Relaxed structures: ZrPd5As

One point defect at a time was put into ZrPd5As: As vacancy; Zr vacancy; As-on-Pd antisite (11-fold site). The perfect cell has 28 atoms. Its lattice was held, and the atoms relaxed.

ZrPd5As (P4/mmm), relaxed in r2SCAN+D3(BJ):
{"group": "P4/mmm", "cell": {"a": 4.007, "c": 7.01}, "sites": [["As", "1d", 0.5, 0.5, 0.5], ["Pd", "1c", 0.5, 0.5, 0], ["Pd", "4i", 0, 0.5, 0.2827], ["Zr", "1a", 0, 0, 0]]}

A neutral As vacancy in ZrPd5As (P4/mmm), 28-atom cell, relaxed in r2SCAN:
{"group": "I4/mmm", "cell": {"a": 8.058, "c": 14.105}, "sites": [["As", "2b", 0, 0, 0.5], ["As", "4c", 0, 0.5, 0], ["Pd", "4d", 0, 0.5, 0.25], ["Pd", "4e", 0, 0, 0.2484], ["Pd", "16n", 0, 0.2468, 0.1089], ["Pd", "16n", 0, 0.25, 0.3923], ["Zr", "8f", 0.25, 0.25, 0.25]]}

A neutral As vacancy in ZrPd5As (P4/mmm), 28-atom cell, relaxed in PBEsol:
{"group": "I4/mmm", "cell": {"a": 8.001, "c": 13.981}, "sites": [["As", "2b", 0, 0, 0.5], ["As", "4c", 0, 0.5, 0], ["Pd", "4d", 0, 0.5, 0.25], ["Pd", "4e", 0, 0, 0.2485], ["Pd", "16n", 0, 0.2466, 0.1082], ["Pd", "16n", 0, 0.25, 0.3924], ["Zr", "8f", 0.25, 0.25, 0.25]]}

A neutral As vacancy in ZrPd5As (P4/mmm), 28-atom cell, relaxed in r2SCAN+D3(BJ):
{"group": "I4/mmm", "cell": {"a": 8.013, "c": 14.019}, "sites": [["As", "2b", 0, 0, 0.5], ["As", "4c", 0, 0.5, 0], ["Pd", "4d", 0, 0.5, 0.25], ["Pd", "4e", 0, 0, 0.2484], ["Pd", "16n", 0, 0.2461, 0.1079], ["Pd", "16n", 0, 0.2501, 0.3925], ["Zr", "8f", 0.25, 0.25, 0.25]]}

A neutral Zr vacancy in ZrPd5As (P4/mmm), 28-atom cell, relaxed in r2SCAN:
{"group": "I4/mmm", "cell": {"a": 8.058, "c": 14.105}, "sites": [["As", "8f", 0.25, 0.25, 0.25], ["Pd", "8h", 0.2487, 0.2487, 0], ["Pd", "16n", 0, 0.2486, 0.1403], ["Pd", "16n", 0, 0.2504, 0.3583], ["Zr", "2b", 0, 0, 0.5], ["Zr", "4c", 0, 0.5, 0]]}

A neutral Zr vacancy in ZrPd5As (P4/mmm), 28-atom cell, relaxed in PBEsol:
{"group": "I4/mmm", "cell": {"a": 8.001, "c": 13.981}, "sites": [["As", "8f", 0.25, 0.25, 0.25], ["Pd", "8h", 0.2486, 0.2486, 0], ["Pd", "16n", 0, 0.2482, 0.1406], ["Pd", "16n", 0, 0.2504, 0.3581], ["Zr", "2b", 0, 0, 0.5], ["Zr", "4c", 0, 0.5, 0]]}

A neutral Zr vacancy in ZrPd5As (P4/mmm), 28-atom cell, relaxed in r2SCAN+D3(BJ):
{"group": "I4/mmm", "cell": {"a": 8.013, "c": 14.019}, "sites": [["As", "8f", 0.25, 0.25, 0.25], ["Pd", "8h", 0.2482, 0.2482, 0], ["Pd", "16n", 0, 0.2478, 0.1403], ["Pd", "16n", 0, 0.2505, 0.3581], ["Zr", "2b", 0, 0, 0.5], ["Zr", "4c", 0, 0.5, 0]]}

A neutral As-on-Pd antisite (11-fold site) in ZrPd5As (P4/mmm), 28-atom cell, relaxed in r2SCAN:
28
Lattice="8.058 0 0 0 -8.058 0 -4.029 -4.029 -7.0526" pbc="T T T"
Zr 0 -12.06 -7.02
Zr 0 -8.085 -7.02
Pd -2.007 -6.044 -7.018
Pd 2.007 -6.044 -7.018
As 4.029 -10.073 -5.425
Pd 0 -10.073 -5.02
Pd -2.015 -8.06 -5.043
Pd 2.015 -8.06 -5.043
Pd 0 -6.044 -5.04
Pd 4.029 -6.044 -5.047
Pd -2.015 -4.027 -5.043
Pd 2.015 -4.027 -5.043
As 2.014 -6.044 -3.516
As 6.044 -6.044 -3.516
As 2.046 -2.015 -3.47
As 6.013 -2.015 -3.47
Pd 2.025 -8.064 -1.981
Pd 6.033 -8.064 -1.981
Pd 0 -6.044 -2.013
Pd 4.029 -6.044 -2.004
Pd 2.025 -4.023 -1.981
Pd 6.033 -4.023 -1.981
Pd 0 -2.015 -2.032
Pd 4.029 -2.015 -1.841
Pd 2.043 -6.044 -0.036
Pd 6.015 -6.044 -0.036
Zr 0 -3.926 -0.049
Zr 0 -0.103 -0.049

A neutral As-on-Pd antisite (11-fold site) in ZrPd5As (P4/mmm), 28-atom cell, relaxed in PBEsol:
28
Lattice="8.0008 0 0 0 -8.0008 0 -4.0004 -4.0004 -6.9907" pbc="T T T"
Zr 0 -11.974 -6.958
Zr 0 -8.028 -6.958
Pd -1.995 -6.001 -6.958
Pd 1.995 -6.001 -6.958
As 4 -10.001 -5.339
Pd 0 -10.001 -4.97
Pd -2.006 -8.003 -4.999
Pd 2.006 -8.003 -4.999
Pd 0 -6.001 -4.994
Pd 4 -6.001 -4.999
Pd -2.006 -3.998 -4.999
Pd 2.006 -3.998 -4.999
As 2.001 -6.001 -3.488
As 6 -6.001 -3.488
As 2.043 -2 -3.447
As 5.957 -2 -3.447
Pd 2.011 -8.004 -1.968
Pd 5.99 -8.004 -1.968
Pd 0 -6.001 -1.996
Pd 4 -6.001 -1.99
Pd 2.011 -3.997 -1.968
Pd 5.99 -3.997 -1.968
Pd 0 -2 -2.018
Pd 4 -2 -1.828
Zr 0 -3.901 -0.051
Zr 0 -0.099 -0.051
Pd 2.021 -6.001 -0.032
Pd 5.98 -6.001 -0.032

A neutral As-on-Pd antisite (11-fold site) in ZrPd5As (P4/mmm), 28-atom cell, relaxed in r2SCAN+D3(BJ):
28
Lattice="8.0132 0 0 0 -8.0132 0 -4.0066 -4.0066 -7.0096" pbc="T T T"
Zr 0 -11.994 -6.977
Zr 0 -8.039 -6.977
Pd -1.997 -6.01 -6.976
Pd 1.997 -6.01 -6.976
As 4.007 -10.016 -5.373
Pd 0 -10.016 -4.985
Pd -2.006 -8.015 -5.01
Pd 2.006 -8.015 -5.01
Pd 0 -6.01 -5.007
Pd 4.007 -6.01 -5.012
Pd -2.006 -4.005 -5.01
Pd 2.006 -4.005 -5.01
As 2.003 -6.01 -3.495
As 6.01 -6.01 -3.495
As 2.041 -2.003 -3.454
As 5.972 -2.003 -3.454
Pd 2.014 -8.018 -1.974
Pd 5.999 -8.018 -1.974
Pd 0 -6.01 -2.002
Pd 4.007 -6.01 -1.995
Pd 2.014 -4.002 -1.974
Pd 5.999 -4.002 -1.974
Pd 0 -2.003 -2.024
Pd 4.007 -2.003 -1.835
Pd 2.031 -6.01 -0.034
Pd 5.982 -6.01 -0.034
Zr 0 -3.908 -0.049
Zr 0 -0.098 -0.049
